Orthorhombic MnCoN from first principles

MnCoN was derived from MnCoP (Pnma) by replacing P by N.

Method
PBEsol: plane-wave DFT (VASP), gave the structure
PET-OMat-S: machine-learned potential, relaxed for itself

Computing times, on virtual CPUs of a shared server
Method | k-points | One run
PBEsol (VASP) | 5×9×5 | 2.8 min on 4 CPUs
PET-OMat-S | n/a | under 1 s on 1 CPU
One run is the wall time to compute the 12-atom cell from scratch, at fixed geometry with those k-points, plus any analysis of its bands, orbitals and charges, which differs between methods.

The cell's proportions changed by 35% as it relaxed. The density of states is a broadened average over interpolated bands, and can be 20% or more from the value at the Fermi level itself. The formation energy's elemental references include antiferromagnetic fcc Mn. The spins were started parallel, and another order may lie lower.

Structure
The crystal is orthorhombic (Pnma). Its primitive cell in POSCAR format:
MnCoN
1.0
5.8639 0 0
0 2.6154 0
0 0 6.84
N Mn Co
4 4 4
Direct
0.757 0.25 0.3025
0.243 0.75 0.6975
0.257 0.25 0.1975
0.743 0.75 0.8025
0.0119 0.75 0.2954
0.9881 0.25 0.7046
0.5119 0.75 0.2046
0.4881 0.25 0.7954
0.304 0.25 0.4816
0.696 0.75 0.5184
0.804 0.25 0.0184
0.196 0.75 0.9816

Properties
Formation energy (eV/atom): PBEsol gives −0.074, PET-OMat-S gives 0.002
Spin moment per atom (μB): PBEsol gives 0.95
Volume per atom (Å³): PBEsol gives 8.74, PET-OMat-S gives 9.09
Density of states within 0.4 eV of E_F (states/eV per atom): PBEsol gives 0.91

It has no band gap in PBEsol, and the states at the Fermi level are mainly Co d and Mn d. In GPAW, PBEsol gives a formation energy of 0.004 eV/atom.

Stability
At 0 K, PET-OMat-S finds a vibration that is very soft or unstable.